Crystal record: Hf3Nb2O10 (I4/mmm)

Hf3Nb2O10 was derived from Hf3Zr2O10 (I4/mmm; itself made from HfO2 by substitution) by replacing Zr by Nb.

Method
The geometry is from r2SCAN (VASP, 520 eV cutoff) under symmetry constraints. Values from the machine-learned potential MACE-MPA-0 follow a separate relaxation.

Computing times, on virtual CPUs of a shared Intel Xeon server
Method | k-points | One run
r2SCAN (VASP) | 8×8×8 | 5.8 min on 2 CPUs
rSCAN (VASP) | 8×8×8 | 2.6 min on 6 CPUs
MACE-MPA-0 | n/a | under 1 s on 1 CPU
One run is the wall time to compute the 15-atom cell from scratch, at fixed geometry with those k-points, plus any analysis of its bands, orbitals and charges, which differs between methods.

The density of states is a broadened average over interpolated bands, and can be 20% or more from the value at the Fermi level itself.

Properties
Formation energy (eV/atom): r2SCAN gives −3.329, MACE-MPA-0 gives −3.171
Volume per atom (Å³): r2SCAN gives 10.48, MACE-MPA-0 gives 10.79
Bulk modulus (GPa): MACE-MPA-0 gives 270
Density of states within 0.4 eV of E_F (states/eV per atom): r2SCAN gives 0.54

It has no band gap in r2SCAN, and the states at the Fermi level are mainly Nb d.

Stability
At 0 K, MACE-MPA-0 finds it unstable, with imaginary vibration in a supercell of 60 atoms (down to 172i cm⁻¹).

Structure
The crystal is tetragonal (I4/mmm). Its primitive cell in extended XYZ format, in Å:
15
Lattice="0 -3.5522 0 -3.5522 0 0 1.7761 -1.7761 -12.4639" pbc="T T T"
O 0 -1.776 -1.255
O -1.776 -3.552 -11.209
O -1.776 -3.552 -3.717
O -1.776 -3.552 -1.255
O 0 -1.776 -6.232
O 0 -1.776 -3.717
O -1.776 -3.552 -8.747
O -1.776 -3.552 -6.232
O 0 -1.776 -11.209
O 0 -1.776 -8.747
Nb 0 -3.552 -9.981
Nb -1.776 -1.776 -2.483
Hf 0 0 0
Hf 0 -3.552 -4.974
Hf -1.776 -1.776 -7.49